Relaxed structures: Hf2Ag

Films of Hf2Ag with (001) faces were cut to different thicknesses. Each has the bulk's composition, and bare surfaces. The in-plane lattice was held at the bulk's, and all atoms relaxed.

Hf2Ag (I4/mmm), relaxed in PBEsol (GPAW):
{"group": "I4/mmm", "cell": {"a": 3.182, "c": 11.818}, "sites": [["Ag", "2a", 0, 0, 0], ["Hf", "4e", 0, 0, 0.3357]]}

The (001) surface of Hf2Ag (I4/mmm), 5.9 Å film, relaxed in PBEsol (GPAW):
3
Lattice="3.182 0 0 0 3.182 0 0 0 16.8863" pbc="T T F"
Hf 0 0 6.583
Ag 1.591 1.591 8.443
Hf 0 0 10.304

The (001) surface of Hf2Ag (I4/mmm), 11.8 Å film, relaxed in PBEsol (GPAW):
6
Lattice="3.182 0 0 0 3.182 0 0 0 22.7914" pbc="T T F"
Hf 0 0 6.57
Ag 1.591 1.591 8.469
Hf 0 0 10.39
Hf 1.591 1.591 12.401
Ag 0 0 14.322
Hf 1.591 1.591 16.222

The (001) surface of Hf2Ag (I4/mmm), 17.7 Å film, relaxed in PBEsol (GPAW):
9
Lattice="3.182 0 0 0 3.182 0 0 0 28.6964" pbc="T T F"
Hf 0 0 6.571
Ag 1.591 1.591 8.463
Hf 0 0 10.387
Hf 1.591 1.591 12.405
Ag 0 0 14.348
Hf 1.591 1.591 16.291
Hf 0 0 18.31
Ag 1.591 1.591 20.233
Hf 0 0 22.126
